Relaxed structures: La4PtSeS2

In La4PtSeS2, one Se atom in 4 was replaced by P, Te or I. All runs used one cell of 32 atoms, in which the atoms and the lattice relaxed.

P substituting for Se in La4PtSeS2 (P2/m), 1 in 4, relaxed in r2SCAN:
{"group": "C2/m", "cell": {"a": 14.794, "b": 16.704, "c": 8.526, "beta": 124.78}, "sites": [["La", "4i", 0.2472, 0, 0.2407], ["La", "4i", 0.2474, 0, 0.7552], ["La", "8j", 0.0045, 0.1221, 0.2532], ["La", "8j", 0.0048, 0.3752, 0.2453], ["La", "8j", 0.2465, 0.2496, 0.2381], ["P", "2c", 0, 0, 0.5], ["Pt", "8j", 0.2486, 0.3747, 0.9973], ["S", "2a", 0, 0, 0], ["S", "2b", 0, 0.5, 0], ["S", "4g", 0, 0.2489, 0], ["S", "8j", 0.25, 0.3746, 0.4999], ["Se", "2d", 0, 0.5, 0.5], ["Se", "4h", 0, 0.2507, 0.5]]}

P substituting for Se in La4PtSeS2 (P2/m), 1 in 4, relaxed in PBEsol:
{"group": "C2/m", "cell": {"a": 14.533, "b": 16.488, "c": 8.419, "beta": 125.06}, "sites": [["La", "4i", 0.2469, 0, 0.2464], ["La", "4i", 0.2479, 0, 0.7507], ["La", "8j", 0.0041, 0.1224, 0.2523], ["La", "8j", 0.0048, 0.3752, 0.2456], ["La", "8j", 0.2464, 0.2498, 0.2441], ["P", "2c", 0, 0, 0.5], ["Pt", "8j", 0.2486, 0.3747, 0.997], ["S", "2a", 0, 0, 0], ["S", "2b", 0, 0.5, 0], ["S", "4g", 0, 0.2489, 0], ["S", "8j", 0.2498, 0.1253, 0.5003], ["Se", "2d", 0, 0.5, 0.5], ["Se", "4h", 0, 0.2507, 0.5]]}

P substituting for Se in La4PtSeS2 (P2/m), 1 in 4, relaxed in HSE06:
{"group": "C2/m", "cell": {"a": 14.759, "b": 16.642, "c": 8.479, "beta": 124.68}, "sites": [["La", "4i", 0.2472, 0, 0.7552], ["La", "4i", 0.2472, 0, 0.2407], ["La", "8j", 0.0059, 0.1221, 0.2545], ["La", "8j", 0.0064, 0.3752, 0.2465], ["La", "8j", 0.2465, 0.2497, 0.2383], ["P", "2c", 0, 0, 0.5], ["Pt", "8j", 0.2486, 0.3747, 0.9972], ["S", "2a", 0, 0, 0], ["S", "2b", 0, 0.5, 0], ["S", "4g", 0, 0.2489, 0], ["S", "8j", 0.2499, 0.1254, 0.4999], ["Se", "2d", 0, 0.5, 0.5], ["Se", "4h", 0, 0.2507, 0.5]]}

Te substituting for Se in La4PtSeS2 (P2/m), 1 in 4, relaxed in r2SCAN:
{"group": "C2/m", "cell": {"a": 14.87, "b": 16.751, "c": 8.577, "beta": 124.69}, "sites": [["La", "4i", 0.2414, 0.5, 0.2322], ["La", "4i", 0.2462, 0, 0.2365], ["La", "8j", 0.0044, 0.3757, 0.2476], ["La", "8j", 0.0062, 0.1292, 0.2401], ["La", "8j", 0.2478, 0.2511, 0.2386], ["Pt", "8j", 0.2496, 0.1253, 0.0009], ["S", "2a", 0, 0, 0], ["S", "2b", 0, 0.5, 0], ["S", "4g", 0, 0.254, 0], ["S", "8j", 0.2487, 0.3748, 0.4997], ["Se", "2d", 0, 0.5, 0.5], ["Se", "4h", 0, 0.2506, 0.5], ["Te", "2c", 0, 0, 0.5]]}

Te substituting for Se in La4PtSeS2 (P2/m), 1 in 4, relaxed in PBEsol:
{"group": "C2/m", "cell": {"a": 14.621, "b": 16.522, "c": 8.464, "beta": 125.02}, "sites": [["La", "4i", 0.2407, 0.5, 0.2382], ["La", "4i", 0.2462, 0, 0.242], ["La", "8j", 0.0046, 0.3757, 0.248], ["La", "8j", 0.0063, 0.1293, 0.2404], ["La", "8j", 0.2475, 0.251, 0.2442], ["Pt", "8j", 0.2494, 0.1252, 0.0002], ["S", "2a", 0, 0, 0], ["S", "2b", 0, 0.5, 0], ["S", "4g", 0, 0.2541, 0], ["S", "8j", 0.2489, 0.3748, 0.5003], ["Se", "2d", 0, 0.5, 0.5], ["Se", "4h", 0, 0.2504, 0.5], ["Te", "2c", 0, 0, 0.5]]}

Te substituting for Se in La4PtSeS2 (P2/m), 1 in 4, relaxed in HSE06:
{"group": "C2/m", "cell": {"a": 14.838, "b": 16.688, "c": 8.529, "beta": 124.67}, "sites": [["La", "4i", 0.2416, 0.5, 0.2328], ["La", "4i", 0.2463, 0, 0.237], ["La", "8j", 0.0058, 0.3757, 0.2489], ["La", "8j", 0.0077, 0.1292, 0.2416], ["La", "8j", 0.2479, 0.2511, 0.239], ["Pt", "8j", 0.2494, 0.1252, 0.0007], ["S", "2a", 0, 0, 0], ["S", "2b", 0, 0.5, 0], ["S", "4g", 0, 0.2539, 0], ["S", "8j", 0.2487, 0.3748, 0.4998], ["Se", "2d", 0, 0.5, 0.5], ["Se", "4h", 0, 0.2505, 0.5], ["Te", "2c", 0, 0, 0.5]]}

I substituting for Se in La4PtSeS2 (P2/m), 1 in 4, relaxed in r2SCAN:
{"group": "C2/m", "cell": {"a": 14.877, "b": 16.728, "c": 8.582, "beta": 124.76}, "sites": [["I", "2c", 0, 0, 0.5], ["La", "4i", 0.2386, 0.5, 0.2301], ["La", "4i", 0.2458, 0, 0.2348], ["La", "8j", 0.0042, 0.3753, 0.2484], ["La", "8j", 0.0065, 0.1307, 0.2362], ["La", "8j", 0.2482, 0.2514, 0.2393], ["Pt", "8j", 0.2483, 0.1248, 0.9978], ["S", "2a", 0, 0, 0], ["S", "2b", 0, 0.5, 0], ["S", "4g", 0, 0.2547, 0], ["S", "8j", 0.2487, 0.375, 0.5], ["Se", "2d", 0, 0.5, 0.5], ["Se", "4h", 0, 0.2496, 0.5]]}

I substituting for Se in La4PtSeS2 (P2/m), 1 in 4, relaxed in PBEsol:
{"group": "C2/m", "cell": {"a": 14.632, "b": 16.492, "c": 8.465, "beta": 125.09}, "sites": [["I", "2c", 0, 0, 0.5], ["La", "4i", 0.2385, 0.5, 0.2371], ["La", "4i", 0.2459, 0, 0.2407], ["La", "8j", 0.0044, 0.3753, 0.2485], ["La", "8j", 0.007, 0.1303, 0.2375], ["La", "8j", 0.2477, 0.2511, 0.2443], ["Pt", "8j", 0.2481, 0.1246, 0.997], ["S", "2a", 0, 0, 0], ["S", "2b", 0, 0.5, 0], ["S", "4g", 0, 0.2545, 0], ["S", "8j", 0.2487, 0.3749, 0.5005], ["Se", "2d", 0, 0.5, 0.5], ["Se", "4h", 0, 0.2495, 0.5]]}

I substituting for Se in La4PtSeS2 (P2/m), 1 in 4, relaxed in HSE06:
{"group": "C2/m", "cell": {"a": 14.844, "b": 16.66, "c": 8.534, "beta": 124.78}, "sites": [["I", "2c", 0, 0, 0.5], ["La", "4i", 0.2388, 0.5, 0.2307], ["La", "4i", 0.2459, 0, 0.2354], ["La", "8j", 0.0056, 0.3752, 0.2497], ["La", "8j", 0.008, 0.1307, 0.2377], ["La", "8j", 0.2482, 0.2514, 0.2402], ["Pt", "8j", 0.2481, 0.1248, 0.9975], ["S", "2a", 0, 0, 0], ["S", "2b", 0, 0.5, 0], ["S", "4g", 0, 0.2546, 0], ["S", "8j", 0.2486, 0.3751, 0.5], ["Se", "2d", 0, 0.5, 0.5], ["Se", "4h", 0, 0.2495, 0.5]]}
